Relaxed structures: Ge3N4

One point defect at a time was put into Ge3N4: N vacancy (site 1 of 2); Ge-on-N antisite (site 2 of 2); Ge vacancy. The perfect cell has 28 atoms. Its lattice was held, and the atoms relaxed.

A neutral Ge-on-N antisite (site 2 of 2) in Ge3N4 (P63/m), 28-atom cell, spin-polarized, relaxed in PBEsol (GPAW):
{"group": "P3", "cell": {"a": 8.094, "c": 6.196}, "sites": [["Ge", "1a", 0, 0, 0.0868], ["Ge", "3d", 0.0773, 0.4945, 0.8274], ["Ge", "3d", 0.0774, 0.4945, 0.3418], ["Ge", "3d", 0.2625, 0.17, 0.5847], ["Ge", "3d", 0.3167, 0.1999, 0.0846], ["N", "1a", 0, 0, 0.587], ["N", "1b", "1/3", "2/3", 0.3338], ["N", "1b", "1/3", "2/3", 0.8359], ["N", "3d", 0.0345, 0.345, 0.5846], ["N", "3d", 0.3707, 0.0025, 0.0846], ["N", "3d", 0.3868, 0.3215, 0.3493], ["N", "3d", 0.387, 0.3214, 0.82]]}
